Relaxed structures: Hf2PtS2Se4

A uniaxial stress strained Hf2PtS2Se4 along [001]. Positive strain is tensile. Indices refer to the conventional cell of the ordered crystal (Cm). The atoms and the rest of the lattice relaxed, so that the only stress is the imposed one.

Hf2PtS2Se4 (Cm), -2% uniaxial strain along [001], relaxed in r2SCAN+D3(BJ) (VASP):
{"group": "Cm", "cell": {"a": 13.948, "b": 3.684, "c": 8.439, "beta": 106.67}, "sites": [["Hf", "2a", 0.1648, 0.5, 0.3238], ["Hf", "2a", 0.4897, 0.5, 0.9836], ["Pt", "2a", 0.3391, 0, 0.6777], ["S", "2a", 0.1848, 0, 0.1351], ["S", "2a", 0.3084, 0.5, 0.8486], ["Se", "2a", 0.03, 0.5, 0.7926], ["Se", "2a", 0.1519, 0, 0.5464], ["Se", "2a", 0.3627, 0.5, 0.4892], ["Se", "2a", 0.4686, 0, 0.2031]]}

Hf2PtS2Se4 (Cm), -2% uniaxial strain along [001], relaxed in rev-vdW-DF2 (VASP):
{"group": "Cm", "cell": {"a": 13.917, "b": 3.689, "c": 8.34, "beta": 106.31}, "sites": [["Hf", "2a", 0.1637, 0.5, 0.3167], ["Hf", "2a", 0.4866, 0.5, 0.979], ["Pt", "2a", 0.3407, 0, 0.6842], ["S", "2a", 0.1868, 0, 0.1285], ["S", "2a", 0.3051, 0.5, 0.8559], ["Se", "2a", 0.0335, 0.5, 0.7913], ["Se", "2a", 0.1527, 0, 0.5469], ["Se", "2a", 0.3635, 0.5, 0.4898], ["Se", "2a", 0.4675, 0, 0.2076]]}

Hf2PtS2Se4 (Cm), -1% uniaxial strain along [001], relaxed in r2SCAN+D3(BJ) (VASP):
{"group": "Cm", "cell": {"a": 13.859, "b": 3.681, "c": 8.526, "beta": 106.93}, "sites": [["Hf", "2a", 0.1646, 0.5, 0.3244], ["Hf", "2a", 0.4901, 0.5, 0.9838], ["Pt", "2a", 0.3391, 0, 0.6772], ["S", "2a", 0.1859, 0, 0.1382], ["S", "2a", 0.3076, 0.5, 0.8457], ["Se", "2a", 0.0314, 0.5, 0.7954], ["Se", "2a", 0.1504, 0, 0.544], ["Se", "2a", 0.3638, 0.5, 0.4914], ["Se", "2a", 0.4671, 0, 0.1998]]}

Hf2PtS2Se4 (Cm), -1% uniaxial strain along [001], relaxed in rev-vdW-DF2 (VASP):
{"group": "Cm", "cell": {"a": 13.835, "b": 3.686, "c": 8.426, "beta": 106.56}, "sites": [["Hf", "2a", 0.1635, 0.5, 0.3175], ["Hf", "2a", 0.4871, 0.5, 0.9791], ["Pt", "2a", 0.3406, 0, 0.6837], ["S", "2a", 0.1878, 0, 0.1318], ["S", "2a", 0.3043, 0.5, 0.8531], ["Se", "2a", 0.0348, 0.5, 0.7939], ["Se", "2a", 0.1513, 0, 0.5448], ["Se", "2a", 0.3645, 0.5, 0.492], ["Se", "2a", 0.466, 0, 0.2042]]}

Hf2PtS2Se4 (Cm), +1% uniaxial strain along [001], relaxed in r2SCAN+D3(BJ) (VASP):
{"group": "Cm", "cell": {"a": 13.762, "b": 3.677, "c": 8.699, "beta": 107.67}, "sites": [["Hf", "2a", 0.1639, 0.5, 0.3259], ["Hf", "2a", 0.4912, 0.5, 0.984], ["Pt", "2a", 0.3391, 0, 0.6763], ["S", "2a", 0.1874, 0, 0.1447], ["S", "2a", 0.3069, 0.5, 0.8404], ["Se", "2a", 0.0336, 0.5, 0.7999], ["Se", "2a", 0.1481, 0, 0.5403], ["Se", "2a", 0.365, 0.5, 0.4951], ["Se", "2a", 0.4647, 0, 0.1932]]}

Hf2PtS2Se4 (Cm), +1% uniaxial strain along [001], relaxed in rev-vdW-DF2 (VASP):
{"group": "Cm", "cell": {"a": 13.737, "b": 3.68, "c": 8.597, "beta": 107.22}, "sites": [["Hf", "2a", 0.1629, 0.5, 0.3193], ["Hf", "2a", 0.4883, 0.5, 0.9793], ["Pt", "2a", 0.3405, 0, 0.6826], ["S", "2a", 0.1891, 0, 0.1382], ["S", "2a", 0.3037, 0.5, 0.8478], ["Se", "2a", 0.0369, 0.5, 0.7982], ["Se", "2a", 0.149, 0, 0.5413], ["Se", "2a", 0.3657, 0.5, 0.4957], ["Se", "2a", 0.4638, 0, 0.1976]]}

Hf2PtS2Se4 (Cm), +2% uniaxial strain along [001], relaxed in r2SCAN+D3(BJ) (VASP):
{"group": "Cm", "cell": {"a": 13.731, "b": 3.675, "c": 8.784, "beta": 108.09}, "sites": [["Hf", "2a", 0.1636, 0.5, 0.3271], ["Hf", "2a", 0.4919, 0.5, 0.9843], ["Pt", "2a", 0.339, 0, 0.6756], ["S", "2a", 0.188, 0, 0.148], ["S", "2a", 0.3069, 0.5, 0.8377], ["Se", "2a", 0.0344, 0.5, 0.802], ["Se", "2a", 0.147, 0, 0.5387], ["Se", "2a", 0.3655, 0.5, 0.4967], ["Se", "2a", 0.4638, 0, 0.1899]]}

Hf2PtS2Se4 (Cm), +2% uniaxial strain along [001], relaxed in rev-vdW-DF2 (VASP):
{"group": "Cm", "cell": {"a": 13.707, "b": 3.678, "c": 8.681, "beta": 107.62}, "sites": [["Hf", "2a", 0.1626, 0.5, 0.3202], ["Hf", "2a", 0.489, 0.5, 0.9793], ["Pt", "2a", 0.3405, 0, 0.6821], ["S", "2a", 0.1896, 0, 0.1415], ["S", "2a", 0.3036, 0.5, 0.8453], ["Se", "2a", 0.0378, 0.5, 0.8002], ["Se", "2a", 0.148, 0, 0.5398], ["Se", "2a", 0.3661, 0.5, 0.4974], ["Se", "2a", 0.4628, 0, 0.1941]]}

Hf2PtS2Se4 (Cm), +2% uniaxial strain along [001], other dimensions held, relaxed in r2SCAN+D3(BJ) (VASP):
{"group": "Cm", "cell": {"a": 13.828, "b": 3.679, "c": 8.785, "beta": 107.59}, "sites": [["Hf", "2a", 0.1638, 0.5, 0.3262], ["Hf", "2a", 0.4916, 0.5, 0.985], ["Pt", "2a", 0.3389, 0, 0.6755], ["S", "2a", 0.1866, 0, 0.1459], ["S", "2a", 0.3082, 0.5, 0.8391], ["Se", "2a", 0.0325, 0.5, 0.8007], ["Se", "2a", 0.1489, 0, 0.5396], ["Se", "2a", 0.3641, 0.5, 0.4956], ["Se", "2a", 0.4654, 0, 0.1923]]}

Hf2PtS2Se4 (Cm), +2% uniaxial strain along [001], other dimensions held, relaxed in rev-vdW-DF2 (VASP):
{"group": "Cm", "cell": {"a": 13.8, "b": 3.683, "c": 8.682, "beta": 107.17}, "sites": [["Hf", "2a", 0.1627, 0.5, 0.3195], ["Hf", "2a", 0.4886, 0.5, 0.9799], ["Pt", "2a", 0.3404, 0, 0.6819], ["S", "2a", 0.1883, 0, 0.1396], ["S", "2a", 0.3048, 0.5, 0.8465], ["Se", "2a", 0.0361, 0.5, 0.7991], ["Se", "2a", 0.1498, 0, 0.5406], ["Se", "2a", 0.3648, 0.5, 0.4965], ["Se", "2a", 0.4644, 0, 0.1963]]}
